Relaxed structures: Ti5WRu6

Films of Ti5WRu6 with (001) faces were cut to different thicknesses. Each has the bulk's composition, and bare surfaces. Indices refer to the conventional cell of the ordered crystal (Immm). On the cubic axes of the simpler crystal in which Ti and W aren't told apart, (001) is of the type {110}. The in-plane lattice was held at the bulk's, and all atoms relaxed.

The (001) surface of Ti5WRu6 (Immm), 6.5 Å film, relaxed in r2SCAN:
12
Lattice="6.1437 0 0 0 4.3419 0 0 0 17.3636" pbc="T T F"
Ti 0 0 6.452
Ti 3.072 0 6.49
Ru 1.535 2.171 6.654
Ru 4.609 2.171 6.654
Ru 1.519 0 8.682
Ru 4.625 0 8.682
W 0 2.171 8.682
Ti 3.072 2.171 8.682
Ru 1.535 2.171 10.709
Ru 4.609 2.171 10.709
Ti 0 0 10.912
Ti 3.072 0 10.874

The (001) surface of Ti5WRu6 (Immm), 6.5 Å film, relaxed in PBEsol:
12
Lattice="6.1082 0 0 0 4.3129 0 0 0 17.3636" pbc="T T F"
Ti 0 0 6.468
Ti 3.054 0 6.499
Ru 1.529 2.156 6.661
Ru 4.579 2.156 6.661
Ru 1.516 0 8.682
Ru 4.592 0 8.682
W 0 2.156 8.682
Ti 3.054 2.156 8.682
Ru 1.529 2.156 10.703
Ru 4.579 2.156 10.703
Ti 0 0 10.895
Ti 3.054 0 10.864

The (001) surface of Ti5WRu6 (Immm), 12.9 Å film, relaxed in r2SCAN:
24
Lattice="6.1437 0 0 0 4.3419 0 0 0 23.8367" pbc="T T F"
Ti 0 0 6.373
Ti 3.072 0 6.421
Ru 1.541 2.171 6.658
Ru 4.603 2.171 6.658
W 0 2.171 8.608
Ti 3.072 2.171 8.628
Ru 1.524 0 8.677
Ru 4.62 0 8.677
Ti 0 0 10.838
Ti 3.072 0 10.842
Ru 1.536 2.171 10.83
Ru 4.608 2.171 10.83
Ru 1.536 0 13.006
Ru 4.608 0 13.006
Ti 0 2.171 12.994
Ti 3.072 2.171 12.998
Ti 0 0 15.209
W 3.072 0 15.229
Ru 1.548 2.171 15.16
Ru 4.595 2.171 15.16
Ru 1.531 0 17.179
Ru 4.612 0 17.179
Ti 0 2.171 17.416
Ti 3.072 2.171 17.463

The (001) surface of Ti5WRu6 (Immm), 12.9 Å film, relaxed in PBEsol:
24
Lattice="6.1082 0 0 0 4.3129 0 0 0 23.8367" pbc="T T F"
Ti 0 0 6.418
Ti 3.054 0 6.459
Ru 1.534 2.156 6.679
Ru 4.575 2.156 6.679
W 0 2.156 8.637
Ru 1.521 0 8.689
Ru 4.587 0 8.689
Ti 3.054 2.156 8.652
Ti 0 0 10.845
Ru 1.529 2.156 10.837
Ru 4.579 2.156 10.837
Ti 3.054 0 10.852
Ru 1.525 0 13
Ru 4.584 0 13
Ti 0 2.156 12.985
Ti 3.054 2.156 12.992
Ru 1.533 2.156 15.148
Ru 4.575 2.156 15.148
Ti 0 0 15.184
W 3.054 0 15.199
Ru 1.521 0 17.158
Ru 4.588 0 17.158
Ti 0 2.156 17.378
Ti 3.054 2.156 17.419

The (001) surface of Ti5WRu6 (Immm), 19.4 Å film, relaxed in r2SCAN:
36
Lattice="6.1437 0 0 0 4.3419 0 0 0 30.3099" pbc="T T F"
Ti 0 0 6.333
Ti 3.072 0 6.381
Ru 1.543 2.171 6.643
Ru 4.601 2.171 6.643
W 0 2.171 8.573
Ti 3.072 2.171 8.598
Ru 1.523 0 8.67
Ru 4.62 0 8.67
Ti 0 0 10.802
Ti 3.072 0 10.822
Ru 1.535 2.171 10.821
Ru 4.609 2.171 10.821
Ru 1.531 0 12.993
Ru 4.613 0 12.993
Ti 0 2.171 12.966
Ti 3.072 2.171 12.991
Ti 0 0 15.155
W 3.072 0 15.155
Ru 1.527 2.171 15.155
Ru 4.617 2.171 15.155
Ru 1.531 0 17.317
Ru 4.613 0 17.317
Ti 0 2.171 17.344
Ti 3.072 2.171 17.319
Ti 0 0 19.508
Ti 3.072 0 19.488
Ru 1.535 2.171 19.489
Ru 4.609 2.171 19.489
Ru 1.523 0 21.64
Ru 4.62 0 21.64
W 0 2.171 21.737
Ti 3.072 2.171 21.712
Ru 1.543 2.171 23.666
Ru 4.601 2.171 23.666
Ti 3.072 0 23.929
Ti 0 0 23.977

The (001) surface of Ti5WRu6 (Immm), 19.4 Å film, relaxed in PBEsol:
36
Lattice="6.1082 0 0 0 4.3129 0 0 0 30.3099" pbc="T T F"
Ti 0 0 6.404
Ti 3.054 0 6.445
Ru 1.535 2.156 6.681
Ru 4.573 2.156 6.681
W 0 2.156 8.627
Ti 3.054 2.156 8.643
Ru 1.522 0 8.697
Ru 4.586 0 8.697
Ti 0 0 10.825
Ru 1.529 2.156 10.844
Ru 4.58 2.156 10.844
Ti 3.054 0 10.851
Ru 1.52 0 13.003
Ru 4.589 0 13.003
Ti 0 2.156 12.974
Ti 3.054 2.156 13.002
Ti 0 0 15.155
W 3.054 0 15.155
Ru 1.513 2.156 15.155
Ru 4.595 2.156 15.155
Ru 1.52 0 17.306
Ru 4.589 0 17.306
Ti 0 2.156 17.336
Ti 3.054 2.156 17.307
Ti 0 0 19.485
Ti 3.054 0 19.459
Ru 1.529 2.156 19.465
Ru 4.58 2.156 19.465
Ru 1.522 0 21.612
Ru 4.586 0 21.612
W 0 2.156 21.683
Ti 3.054 2.156 21.667
Ru 1.535 2.156 23.628
Ru 4.573 2.156 23.628
Ti 0 0 23.906
Ti 3.054 0 23.865
